Orthorhombic Fe2CoPt3Ni2 from first principles

The starting structure is that of Ni3Fe (Pm-3m), with 1/2 of the Ni replaced by Pt and 1/6 of the Ni replaced by Co in one ordered arrangement.

The geometry is from PBEsol (VASP, 450 eV cutoff) under symmetry constraints. Values from the machine-learned potential MACE-MPA-0 follow a separate relaxation.

Computing times, on virtual CPUs of a shared server
Method | k-points | One run
PBEsol (VASP) | 9×9×5 | 3.8 min on 8 CPUs
MACE-MPA-0 | n/a | under 1 s on 1 CPU
One run is the wall time to compute the 8-atom cell from scratch, at fixed geometry with those k-points, plus any analysis of its bands, orbitals and charges, which differs between methods.

The density of states is a broadened average over interpolated bands, and can be 20% or more from the value at the Fermi level itself. Bulk Fe2CoPt3Ni2 was computed with parallel spins. At its relaxed geometry under PBEsol, one antiparallel start ends about 60 meV per magnetic atom higher, and no other order was tried.

data_Fe2CoPt3Ni2
_symmetry_space_group_name_H-M 'Pmm2'
_symmetry_Int_Tables_number 25
_cell_length_a 3.707
_cell_length_b 3.719
_cell_length_c 7.299
_cell_angle_alpha 90
_cell_angle_beta 90
_cell_angle_gamma 90
loop_
_atom_site_label
_atom_site_fract_x
_atom_site_fract_y
_atom_site_fract_z
Fe1 0 0 0.0073
Fe2 0 0 0.4925
Co1 0.5 0.5 0.0054
Ni1 0.5 0 0.2508
Ni2 0.5 0.5 0.4943
Pt1 0 0.5 0.75
Pt2 0.5 0 0.7498
Pt3 0 0.5 0.25

Property | Method and value
Formation energy (eV/atom) | PBEsol gives −0.149, MACE-MPA-0 gives −0.175
Spin moment per atom (μB) | PBEsol gives 1.25
Volume per atom (Å³) | PBEsol gives 12.58, MACE-MPA-0 gives 13.23
Bulk modulus (GPa) | MACE-MPA-0 gives 221
Density of states at E_F (states/eV per atom) | PBEsol gives 0.74

It has no band gap in PBEsol. In Quantum ESPRESSO, PBEsol converged to another spin state.

At 0 K, MACE-MPA-0 finds no imaginary vibration in a supercell of 32 atoms.